Computed properties of VHfTaC3 (P3m1)

VHfTaC3 was modelled from VHfTaC3 (P-3m1; itself made from TaC by substitution) by rearranging the Hf and Ta atoms into a pattern of space group P3m1.

Method
The geometry is from PBE (GPAW, 500 eV cutoff) under symmetry constraints. Values from the machine-learned potential PET-OMAD-S follow a separate relaxation.

Computing times, on virtual CPUs of a shared server
Method | k-points | One run
PBE (GPAW) | 12×12×1 | 5 min on 8 CPUs
r2SCAN (GPAW) | 12×12×1 | 36 min on 8 CPUs
PET-OMAD-S | n/a | under 1 s on 1 CPU
One run is the wall time to compute the 24-atom cell from scratch, at fixed geometry with those k-points, plus any analysis of its bands, orbitals and charges, which differs between methods.

The density of states is a broadened average over interpolated bands, and can be 20% or more from the value at the Fermi level itself. The formation energy's elemental references include diamond-cubic C.

Structure
The crystal is trigonal (P3m1). Its primitive cell in POSCAR format:
VHfTaC3
1.0
0 2.7327 1.5777
0 -2.7327 1.5777
30.4933 0 0
C V Hf Ta
12 4 4 4
Direct
0.3333 0.6667 0.2123
0.3333 0.6667 0.7122
0.6667 0.3333 0.2886
0.6667 0.3333 0.7883
0 0 0.3721
0 0 0.872
0.3333 0.6667 0.4624
0.3333 0.6667 0.9624
0.6667 0.3333 0.0384
0.6667 0.3333 0.5383
0 0 0.129
0 0 0.622
0 0 0.2506
0 0 0.7507
0 0 0.0005
0 0 0.5007
0.6667 0.3333 0.4186
0.6667 0.3333 0.9186
0.3333 0.6667 0.0823
0.6667 0.3333 0.6686
0.3333 0.6667 0.5791
0.6667 0.3333 0.1716
0.3333 0.6667 0.3292
0.3333 0.6667 0.8292

Properties
Property | PBE | PET-OMAD-S
Formation energy (eV/atom) | −0.674 | −0.733
Volume per atom (Å³) | 10.96 | 10.59
Bulk modulus (GPa) | n/a | 276
Density of states within 0.4 eV of E_F (states/eV per atom) | 0.34 | n/a

It has no band gap in PBE.

Stability
At 0 K, PET-OMAD-S finds no imaginary vibration at the zone centre.